Relaxed structures: TaWSe4

In TaWSe4, one W atom in 4 was replaced by Mo or Sb. All runs used one cell of 24 atoms, in which the atoms and the lattice relaxed.

Mo substituting for W in TaWSe4 (P-6m2), 1 in 4, relaxed in r2SCAN+rVV10 (VASP):
{"group": "P-6m2", "cell": {"a": 6.767, "c": 13.057}, "sites": [["Mo", "1a", 0, 0, 0], ["Se", "2g", 0, 0, 0.3713], ["Se", "2i", "2/3", "1/3", 0.1252], ["Se", "6n", 0.1669, 0.3338, 0.1256], ["Se", "6n", 0.5001, 0.0002, 0.3706], ["Ta", "1f", "2/3", "1/3", 0.5], ["Ta", "3k", 0.1673, 0.3346, 0.5], ["W", "3j", 0.0014, 0.5007, 0]]}

Mo substituting for W in TaWSe4 (P-6m2), 1 in 4, relaxed in rev-vdW-DF2 (VASP):
{"group": "P-6m2", "cell": {"a": 6.753, "c": 12.961}, "sites": [["Mo", "1a", 0, 0, 0], ["Se", "2g", 0, 0, 0.3683], ["Se", "2i", "2/3", "1/3", 0.1277], ["Se", "6n", 0, 0.5, 0.3683], ["Se", "6n", 0.1667, 0.3334, 0.1279], ["Ta", "1f", "2/3", "1/3", 0.5], ["Ta", "3k", 0.1667, 0.3334, 0.5], ["W", "3j", 0.0012, 0.5006, 0]]}

Sb substituting for W in TaWSe4 (P-6m2), 1 in 4, relaxed in r2SCAN+rVV10 (VASP):
{"group": "P-6m2", "cell": {"a": 6.948, "c": 12.902}, "sites": [["Sb", "1a", 0, 0, 0], ["Se", "2g", 0, 0, 0.376], ["Se", "2i", "2/3", "1/3", 0.1226], ["Se", "6n", 0.1771, 0.3542, 0.1287], ["Se", "6n", 0.5015, 0.003, 0.3703], ["Ta", "1f", "2/3", "1/3", 0.5], ["Ta", "3k", 0.1735, 0.3471, 0.5], ["W", "3j", 0.0079, 0.5039, 0]]}

Sb substituting for W in TaWSe4 (P-6m2), 1 in 4, relaxed in rev-vdW-DF2 (VASP):
{"group": "P-6m2", "cell": {"a": 6.935, "c": 12.8}, "sites": [["Sb", "1a", 0, 0, 0], ["Se", "2g", 0, 0, 0.3716], ["Se", "2i", "2/3", "1/3", 0.125], ["Se", "6n", 0.1781, 0.3561, 0.1321], ["Se", "6n", 0.5008, 0.0017, 0.3684], ["Ta", "1f", "2/3", "1/3", 0.5], ["Ta", "3k", 0.1702, 0.3404, 0.5], ["W", "3j", 0.0078, 0.5039, 0]]}
